Crystal record: Li2CdSnGa2 (R3m)

Li2CdSnGa2 was derived from Li2CdSnGe2 (R3m; itself made from LiInGe by substitution) by replacing Ge by Ga.

We optimised the atoms and lattice with plane-wave PBEsol in GPAW, keeping the symmetry. For comparison we relaxed it with the machine-learned potential MACE-MPA-0.

Computing times, on virtual CPUs of a shared server
Method | k-points | One run
PBEsol (GPAW) | 11×11×11 | 3.5 min on 8 CPUs
r2SCAN (VASP) | 11×11×11 | not given
MACE-MPA-0 | n/a | under 1 s on 1 CPU
One run is the wall time to compute the 6-atom cell from scratch, at fixed geometry with those k-points, plus any analysis of its bands, orbitals and charges, which differs between methods.

The density of states is a broadened average over interpolated bands, and can be 20% or more from the value at the Fermi level itself.

Property | PBEsol | MACE-MPA-0
Formation energy (eV/atom) | −0.181 | −0.181
Volume per atom (Å³) | 20.56 | 21.60
Bulk modulus (GPa) | n/a | 35
Density of states at E_F (states/eV per atom) | 0.35 | n/a
Shear modulus (GPa) | n/a | 17
Debye temperature from elasticity (K) | n/a | 223
Highest phonon at Γ (cm⁻¹) | n/a | 260

It has no band gap in PBEsol.

At 0 K, local-orbital PBE in the program CP2K finds no imaginary vibration at the zone centre.

data_Li2CdSnGa2
_symmetry_space_group_name_H-M 'R3m'
_symmetry_Int_Tables_number 160
_cell_length_a 4.393
_cell_length_b 4.393
_cell_length_c 22.144
_cell_angle_alpha 90
_cell_angle_beta 90
_cell_angle_gamma 120
loop_
_atom_site_label
_atom_site_fract_x
_atom_site_fract_y
_atom_site_fract_z
Li1 0 0 0.9977
Li2 0 0 0.4983
Ga1 0 0 0.8758
Ga2 0 0 0.3739
Cd1 0 0 0.2518
Sn1 0 0 0.7524